Relaxed structures: CaZn3O4

In CaZn3O4, every O atom was replaced by S, Se or Te. Each began in the structure of CaZn3O4, and the atoms and the lattice relaxed within its symmetry.

CaZn3Se4 (Amm2), relaxed in PBE (VASP):
{"group": "Amm2", "cell": {"a": 4.189, "b": 10.104, "c": 10.476}, "sites": [["Ca", "2b", 0.5, 0, 0.8269], ["Se", "2a", 0, 0, 0.3105], ["Se", "2a", 0, 0, 0.6585], ["Se", "4e", 0.5, 0.1955, 0.0202], ["Zn", "2b", 0.5, 0, 0.1768], ["Zn", "4d", 0, 0.1722, 0.4934]]}
